Relaxed structures: InSb

A uniaxial stress strained InSb along [001]. Positive strain is tensile. The atoms and the rest of the lattice relaxed, so that the only stress is the imposed one.

InSb (F-43m), relaxed in BEEF-vdW (VASP):
{"group": "F-43m", "cell": {"a": 6.691}, "sites": [["In", "4a", 0, 0, 0], ["Sb", "4c", 0.25, 0.25, 0.25]]}

InSb (F-43m), -1.2% uniaxial strain along [001], relaxed in r2SCAN (our DFT code):
{"group": "I-4m2", "cell": {"a": 4.657, "c": 6.478}, "sites": [["In", "2a", 0, 0, 0], ["Sb", "2d", 0, 0.5, 0.75]]}

InSb (F-43m), -1.2% uniaxial strain along [001], relaxed in PBEsol (our DFT code):
{"group": "I-4m2", "cell": {"a": 4.631, "c": 6.442}, "sites": [["In", "2a", 0, 0, 0], ["Sb", "2d", 0, 0.5, 0.75]]}

InSb (F-43m), -1.2% uniaxial strain along [001], relaxed in BEEF-vdW (VASP):
{"group": "I-4m2", "cell": {"a": 4.752, "c": 6.611}, "sites": [["In", "2a", 0, 0, 0], ["Sb", "2d", 0, 0.5, 0.75]]}

InSb (F-43m), -1.2% uniaxial strain along [001], relaxed in WC (Quantum ESPRESSO):
{"group": "I-4m2", "cell": {"a": 4.628, "c": 6.438}, "sites": [["In", "2a", 0, 0, 0], ["Sb", "2c", 0, 0.5, 0.25]]}

InSb (F-43m), +1.2% uniaxial strain along [001], relaxed in r2SCAN (our DFT code):
{"group": "I-4m2", "cell": {"a": 4.619, "c": 6.635}, "sites": [["In", "2a", 0, 0, 0], ["Sb", "2d", 0, 0.5, 0.75]]}

InSb (F-43m), +1.2% uniaxial strain along [001], relaxed in PBEsol (our DFT code):
{"group": "I-4m2", "cell": {"a": 4.591, "c": 6.599}, "sites": [["In", "2a", 0, 0, 0], ["Sb", "2d", 0, 0.5, 0.75]]}

InSb (F-43m), +1.2% uniaxial strain along [001], relaxed in BEEF-vdW (VASP):
{"group": "I-4m2", "cell": {"a": 4.712, "c": 6.771}, "sites": [["In", "2a", 0, 0, 0], ["Sb", "2d", 0, 0.5, 0.75]]}

InSb (F-43m), +1.2% uniaxial strain along [001], relaxed in WC (Quantum ESPRESSO):
{"group": "I-4m2", "cell": {"a": 4.587, "c": 6.594}, "sites": [["In", "2a", 0, 0, 0], ["Sb", "2d", 0, 0.5, 0.75]]}

InSb (F-43m), +2.4% uniaxial strain along [001], relaxed in r2SCAN (our DFT code):
{"group": "I-4m2", "cell": {"a": 4.6, "c": 6.714}, "sites": [["In", "2a", 0, 0, 0], ["Sb", "2d", 0, 0.5, 0.75]]}

InSb (F-43m), +2.4% uniaxial strain along [001], relaxed in PBEsol (our DFT code):
{"group": "I-4m2", "cell": {"a": 4.572, "c": 6.677}, "sites": [["In", "2a", 0, 0, 0], ["Sb", "2d", 0, 0.5, 0.75]]}

InSb (F-43m), +2.4% uniaxial strain along [001], relaxed in BEEF-vdW (VASP):
{"group": "I-4m2", "cell": {"a": 4.694, "c": 6.852}, "sites": [["In", "2a", 0, 0, 0], ["Sb", "2d", 0, 0.5, 0.75]]}

InSb (F-43m), +2.4% uniaxial strain along [001], relaxed in WC (Quantum ESPRESSO):
{"group": "I-4m2", "cell": {"a": 4.569, "c": 6.672}, "sites": [["In", "2a", 0, 0, 0], ["Sb", "2d", 0, 0.5, 0.75]]}

InSb (F-43m), +2.4% uniaxial strain along [001], other dimensions held, relaxed in r2SCAN (our DFT code):
{"group": "I-4m2", "cell": {"a": 4.636, "c": 6.714}, "sites": [["In", "2a", 0, 0, 0], ["Sb", "2d", 0, 0.5, 0.75]]}

InSb (F-43m), +2.4% uniaxial strain along [001], other dimensions held, relaxed in PBEsol (our DFT code):
{"group": "I-4m2", "cell": {"a": 4.611, "c": 6.677}, "sites": [["In", "2a", 0, 0, 0], ["Sb", "2d", 0, 0.5, 0.75]]}

InSb (F-43m), +2.4% uniaxial strain along [001], other dimensions held, relaxed in BEEF-vdW (VASP):
{"group": "I-4m2", "cell": {"a": 4.731, "c": 6.852}, "sites": [["In", "2a", 0, 0, 0], ["Sb", "2d", 0, 0.5, 0.75]]}

InSb (F-43m), +2.4% uniaxial strain along [001], other dimensions held, relaxed in WC (Quantum ESPRESSO):
{"group": "I-4m2", "cell": {"a": 4.607, "c": 6.672}, "sites": [["In", "2a", 0, 0, 0], ["Sb", "2d", 0, 0.5, 0.75]]}
